Relaxed structures: Ga3Al3As2Sb4

Biaxial strain was applied to Ga3Al3As2Sb4 in the (10-10) plane. Positive strain is tensile. Indices refer to the conventional cell of the ordered crystal (P3m1). The atoms and the rest of the lattice relaxed, so that the only stress is the imposed one.

Ga3Al3As2Sb4 (P3m1), relaxed in r2SCAN (VASP):
{"group": "P3m1", "cell": {"a": 4.238, "c": 20.985}, "sites": [["Al", "1a", 0, 0, 0.1635], ["Al", "1a", 0, 0, 0.8369], ["Al", "1c", "2/3", "1/3", 0.3372], ["As", "1a", 0, 0, 0.628], ["As", "1a", 0, 0, 0.9548], ["Ga", "1a", 0, 0, 0.5105], ["Ga", "1c", "2/3", "1/3", 0.6639], ["Ga", "1c", "2/3", "1/3", 0.9907], ["Sb", "1a", 0, 0, 0.291], ["Sb", "1c", "2/3", "1/3", 0.1178], ["Sb", "1c", "2/3", "1/3", 0.4647], ["Sb", "1c", "2/3", "1/3", 0.7908]]}

Ga3Al3As2Sb4 (P3m1), relaxed in PBEsol (VASP):
{"group": "P3m1", "cell": {"a": 4.228, "c": 20.928}, "sites": [["Al", "1a", 0, 0, 0.1634], ["Al", "1a", 0, 0, 0.8369], ["Al", "1c", "2/3", "1/3", 0.3376], ["As", "1a", 0, 0, 0.6285], ["As", "1a", 0, 0, 0.9553], ["Ga", "1a", 0, 0, 0.5109], ["Ga", "1c", "2/3", "1/3", 0.6634], ["Ga", "1c", "2/3", "1/3", 0.9901], ["Sb", "1a", 0, 0, 0.2909], ["Sb", "1c", "2/3", "1/3", 0.1173], ["Sb", "1c", "2/3", "1/3", 0.4651], ["Sb", "1c", "2/3", "1/3", 0.7903]]}

Ga3Al3As2Sb4 (P3m1), relaxed in optPBE-vdW (VASP):
{"group": "P3m1", "cell": {"a": 4.301, "c": 21.28}, "sites": [["Al", "1a", 0, 0, 0.1637], ["Al", "1a", 0, 0, 0.8369], ["Al", "1c", "2/3", "1/3", 0.3367], ["As", "1a", 0, 0, 0.628], ["As", "1a", 0, 0, 0.9548], ["Ga", "1a", 0, 0, 0.5101], ["Ga", "1c", "2/3", "1/3", 0.664], ["Ga", "1c", "2/3", "1/3", 0.991], ["Sb", "1a", 0, 0, 0.291], ["Sb", "1c", "2/3", "1/3", 0.1186], ["Sb", "1c", "2/3", "1/3", 0.4638], ["Sb", "1c", "2/3", "1/3", 0.7913]]}

Ga3Al3As2Sb4 (P3m1), -0.8% biaxial strain in the (10-10) plane, relaxed in r2SCAN (VASP):
{"group": "Cm", "cell": {"a": 7.38, "b": 4.204, "c": 20.818, "beta": 90.02}, "sites": [["Al", "2a", 0, 0, 0.1633], ["Al", "2a", 0.0001, 0, 0.8367], ["Al", "2a", 0.168, 0.5, 0.3371], ["As", "2a", 0.4984, 0.5, 0.6283], ["As", "2a", 0.4989, 0.5, 0.955], ["Ga", "2a", 0.1662, 0.5, 0.6637], ["Ga", "2a", 0.1665, 0.5, 0.9905], ["Ga", "2a", 0.4983, 0.5, 0.5104], ["Sb", "2a", 0.1673, 0.5, 0.4648], ["Sb", "2a", 0.1685, 0.5, 0.1179], ["Sb", "2a", 0.1686, 0.5, 0.7909], ["Sb", "2a", 0.4994, 0.5, 0.2911]]}

Ga3Al3As2Sb4 (P3m1), -0.8% biaxial strain in the (10-10) plane, relaxed in PBEsol (VASP):
{"group": "Cm", "cell": {"a": 7.363, "b": 4.194, "c": 20.761, "beta": 90.0}, "sites": [["Al", "2a", 0.0003, 0, 0.8367], ["Al", "2a", 0.0005, 0, 0.1632], ["Al", "2a", 0.1669, 0.5, 0.3374], ["As", "2a", 0.4982, 0.5, 0.9554], ["As", "2a", 0.4985, 0.5, 0.6287], ["Ga", "2a", 0.1658, 0.5, 0.9901], ["Ga", "2a", 0.1661, 0.5, 0.6633], ["Ga", "2a", 0.4995, 0.5, 0.5107], ["Sb", "2a", 0.1679, 0.5, 0.4652], ["Sb", "2a", 0.1688, 0.5, 0.7905], ["Sb", "2a", 0.169, 0.5, 0.1175], ["Sb", "2a", 0.4984, 0.5, 0.2911]]}

Ga3Al3As2Sb4 (P3m1), -0.8% biaxial strain in the (10-10) plane, relaxed in optPBE-vdW (VASP):
{"group": "Cm", "cell": {"a": 7.487, "b": 4.266, "c": 21.108, "beta": 90.01}, "sites": [["Al", "2a", 0.0002, 0, 0.1635], ["Al", "2a", 0.0003, 0, 0.8367], ["Al", "2a", 0.1671, 0.5, 0.3365], ["As", "2a", 0.4985, 0.5, 0.955], ["As", "2a", 0.4986, 0.5, 0.6281], ["Ga", "2a", 0.1661, 0.5, 0.9909], ["Ga", "2a", 0.1663, 0.5, 0.664], ["Ga", "2a", 0.4991, 0.5, 0.5098], ["Sb", "2a", 0.1678, 0.5, 0.4639], ["Sb", "2a", 0.1686, 0.5, 0.1187], ["Sb", "2a", 0.1687, 0.5, 0.7915], ["Sb", "2a", 0.4987, 0.5, 0.2911]]}

Ga3Al3As2Sb4 (P3m1), -1.6% biaxial strain in the (10-10) plane, relaxed in r2SCAN (VASP):
{"group": "Cm", "cell": {"a": 7.417, "b": 4.17, "c": 20.65, "beta": 90.01}, "sites": [["Al", "2a", 0.0006, 0, 0.8366], ["Al", "2a", 0.0008, 0, 0.1631], ["Al", "2a", 0.1677, 0.5, 0.3369], ["As", "2a", 0.496, 0.5, 0.6286], ["As", "2a", 0.4973, 0.5, 0.9552], ["Ga", "2a", 0.1645, 0.5, 0.6635], ["Ga", "2a", 0.1657, 0.5, 0.9903], ["Ga", "2a", 0.499, 0.5, 0.5103], ["Sb", "2a", 0.1694, 0.5, 0.465], ["Sb", "2a", 0.1706, 0.5, 0.791], ["Sb", "2a", 0.1709, 0.5, 0.118], ["Sb", "2a", 0.4975, 0.5, 0.2913]]}

Ga3Al3As2Sb4 (P3m1), -1.6% biaxial strain in the (10-10) plane, relaxed in PBEsol (VASP):
{"group": "Cm", "cell": {"a": 7.404, "b": 4.16, "c": 20.593, "beta": 90.0}, "sites": [["Al", "2a", 0.0009, 0, 0.1635], ["Al", "2a", 0.0011, 0, 0.8369], ["Al", "2a", 0.1672, 0.5, 0.6629], ["As", "2a", 0.4961, 0.5, 0.0444], ["As", "2a", 0.4968, 0.5, 0.3711], ["Ga", "2a", 0.1648, 0.5, 0.01], ["Ga", "2a", 0.1654, 0.5, 0.3367], ["Ga", "2a", 0.499, 0.5, 0.4896], ["Sb", "2a", 0.1692, 0.5, 0.5347], ["Sb", "2a", 0.1712, 0.5, 0.2093], ["Sb", "2a", 0.1714, 0.5, 0.8823], ["Sb", "2a", 0.4969, 0.5, 0.7088]]}

Ga3Al3As2Sb4 (P3m1), -1.6% biaxial strain in the (10-10) plane, relaxed in optPBE-vdW (VASP):
{"group": "Cm", "cell": {"a": 7.525, "b": 4.232, "c": 20.938, "beta": 90.01}, "sites": [["Al", "2a", 0.0008, 0, 0.1634], ["Al", "2a", 0.001, 0, 0.8366], ["Al", "2a", 0.167, 0.5, 0.3363], ["As", "2a", 0.4969, 0.5, 0.6283], ["As", "2a", 0.4969, 0.5, 0.9551], ["Ga", "2a", 0.1654, 0.5, 0.9909], ["Ga", "2a", 0.1654, 0.5, 0.6639], ["Ga", "2a", 0.4988, 0.5, 0.5096], ["Sb", "2a", 0.1691, 0.5, 0.464], ["Sb", "2a", 0.1708, 0.5, 0.1189], ["Sb", "2a", 0.171, 0.5, 0.7916], ["Sb", "2a", 0.497, 0.5, 0.2912]]}

Ga3Al3As2Sb4 (P3m1), -2.4% biaxial strain in the (10-10) plane, relaxed in r2SCAN (VASP):
{"group": "Cm", "cell": {"a": 7.456, "b": 4.136, "c": 20.482, "beta": 90.01}, "sites": [["Al", "2a", 0.0008, 0, 0.1629], ["Al", "2a", 0.0009, 0, 0.8364], ["Al", "2a", 0.1673, 0.5, 0.3367], ["As", "2a", 0.4951, 0.5, 0.9554], ["As", "2a", 0.4952, 0.5, 0.6288], ["Ga", "2a", 0.1644, 0.5, 0.9901], ["Ga", "2a", 0.1646, 0.5, 0.6634], ["Ga", "2a", 0.4995, 0.5, 0.5102], ["Sb", "2a", 0.1714, 0.5, 0.4651], ["Sb", "2a", 0.1725, 0.5, 0.1181], ["Sb", "2a", 0.1728, 0.5, 0.7911], ["Sb", "2a", 0.4954, 0.5, 0.2914]]}

Ga3Al3As2Sb4 (P3m1), -2.4% biaxial strain in the (10-10) plane, relaxed in PBEsol (VASP):
{"group": "Cm", "cell": {"a": 7.454, "b": 4.126, "c": 20.426, "beta": 90.0}, "sites": [["Al", "2a", 0.0014, 0, 0.8372], ["Al", "2a", 0.0015, 0, 0.1635], ["Al", "2a", 0.1674, 0.5, 0.663], ["As", "2a", 0.4941, 0.5, 0.044], ["As", "2a", 0.4942, 0.5, 0.3707], ["Ga", "2a", 0.1639, 0.5, 0.0104], ["Ga", "2a", 0.1642, 0.5, 0.337], ["Ga", "2a", 0.4992, 0.5, 0.4896], ["Sb", "2a", 0.1717, 0.5, 0.5345], ["Sb", "2a", 0.1737, 0.5, 0.8823], ["Sb", "2a", 0.1738, 0.5, 0.2092], ["Sb", "2a", 0.495, 0.5, 0.7087]]}

Ga3Al3As2Sb4 (P3m1), -2.4% biaxial strain in the (10-10) plane, relaxed in optPBE-vdW (VASP):
{"group": "Cm", "cell": {"a": 7.566, "b": 4.197, "c": 20.768, "beta": 90.0}, "sites": [["Al", "2a", 0.0016, 0, 0.8368], ["Al", "2a", 0.0017, 0, 0.1636], ["Al", "2a", 0.1669, 0.5, 0.6639], ["As", "2a", 0.4946, 0.5, 0.0446], ["As", "2a", 0.4948, 0.5, 0.3714], ["Ga", "2a", 0.1639, 0.5, 0.0094], ["Ga", "2a", 0.1642, 0.5, 0.3363], ["Ga", "2a", 0.4993, 0.5, 0.4905], ["Sb", "2a", 0.1712, 0.5, 0.5358], ["Sb", "2a", 0.1732, 0.5, 0.881], ["Sb", "2a", 0.1734, 0.5, 0.2082], ["Sb", "2a", 0.4952, 0.5, 0.7087]]}

Ga3Al3As2Sb4 (P3m1), -2.4% biaxial strain in the (10-10) plane, other dimensions held, relaxed in r2SCAN (VASP):
{"group": "Cm", "cell": {"a": 7.34, "b": 4.136, "c": 20.482, "beta": 90.0}, "sites": [["Al", "2a", 0.0004, 0, 0.1633], ["Al", "2a", 0.0007, 0, 0.8368], ["Al", "2a", 0.1678, 0.5, 0.6629], ["As", "2a", 0.4963, 0.5, 0.0446], ["As", "2a", 0.4963, 0.5, 0.3712], ["Ga", "2a", 0.0001, 0, 0.4895], ["Ga", "2a", 0.1647, 0.5, 0.0099], ["Ga", "2a", 0.1647, 0.5, 0.3366], ["Sb", "2a", 0.1703, 0.5, 0.535], ["Sb", "2a", 0.1704, 0.5, 0.2092], ["Sb", "2a", 0.1706, 0.5, 0.8822], ["Sb", "2a", 0.4977, 0.5, 0.7089]]}

Ga3Al3As2Sb4 (P3m1), -2.4% biaxial strain in the (10-10) plane, other dimensions held, relaxed in PBEsol (VASP):
{"group": "Cm", "cell": {"a": 7.323, "b": 4.126, "c": 20.426, "beta": 90.0}, "sites": [["Al", "2a", 0.0013, 0, 0.1634], ["Al", "2a", 0.0017, 0, 0.8369], ["Al", "2a", 0.1669, 0.5, 0.6627], ["As", "2a", 0.4958, 0.5, 0.0443], ["As", "2a", 0.4966, 0.5, 0.3709], ["Ga", "2a", 0.1645, 0.5, 0.0102], ["Ga", "2a", 0.1653, 0.5, 0.3368], ["Ga", "2a", 0.499, 0.5, 0.4894], ["Sb", "2a", 0.1691, 0.5, 0.5347], ["Sb", "2a", 0.1714, 0.5, 0.2095], ["Sb", "2a", 0.1717, 0.5, 0.8826], ["Sb", "2a", 0.4968, 0.5, 0.7089]]}

Ga3Al3As2Sb4 (P3m1), -2.4% biaxial strain in the (10-10) plane, other dimensions held, relaxed in optPBE-vdW (VASP):
{"group": "Cm", "cell": {"a": 7.449, "b": 4.197, "c": 20.768, "beta": 90.0}, "sites": [["Al", "2a", 0.001, 0, 0.8366], ["Al", "2a", 0.001, 0, 0.1634], ["Al", "2a", 0.167, 0.5, 0.6635], ["As", "2a", 0.4967, 0.5, 0.3714], ["As", "2a", 0.4969, 0.5, 0.0447], ["Ga", "2a", 0.1654, 0.5, 0.3362], ["Ga", "2a", 0.1655, 0.5, 0.0093], ["Ga", "2a", 0.4987, 0.5, 0.4902], ["Sb", "2a", 0.1689, 0.5, 0.5359], ["Sb", "2a", 0.1708, 0.5, 0.8814], ["Sb", "2a", 0.1709, 0.5, 0.2086], ["Sb", "2a", 0.4971, 0.5, 0.7089]]}
